Relaxed structures: Ni3GeSi

Shear strain was applied to Ni3GeSi between [001] and [100]. The strain is the decrease of the right angle between them, in hundredths of a radian. Indices refer to the conventional cell of the ordered crystal (Cmcm). Only the atoms relaxed in the strained cells.

Ni3GeSi (Cmcm), +1.5% shear strain between [001] and [100], relaxed in PBEsol (VASP):
{"group": "C2/c", "cell": {"a": 3.248, "b": 10.942, "c": 6.848, "beta": 90.86}, "sites": [["Ge", "4b", 0, 0.5, 0], ["Ni", "4e", 0, 0.0331, 0.75], ["Ni", "8f", 0.0013, 0.1636, 0.4415], ["Si", "4e", 0, 0.2456, 0.75]]}

Ni3GeSi (Cmcm), +3% shear strain between [001] and [100], relaxed in PBEsol (VASP):
{"group": "C2/c", "cell": {"a": 3.248, "b": 10.942, "c": 6.848, "beta": 91.72}, "sites": [["Ge", "4b", 0, 0.5, 0], ["Ni", "4e", 0, 0.0332, 0.75], ["Ni", "8f", 0.0026, 0.1635, 0.4415], ["Si", "4e", 0, 0.2455, 0.75]]}

Ni3GeSi (Cmcm), +4.5% shear strain between [001] and [100], relaxed in PBEsol (VASP):
{"group": "C2/c", "cell": {"a": 3.249, "b": 10.942, "c": 6.849, "beta": 92.58}, "sites": [["Ge", "4b", 0, 0.5, 0], ["Ni", "4e", 0, 0.0333, 0.75], ["Ni", "8f", 0.0039, 0.1635, 0.4416], ["Si", "4e", 0, 0.2454, 0.75]]}
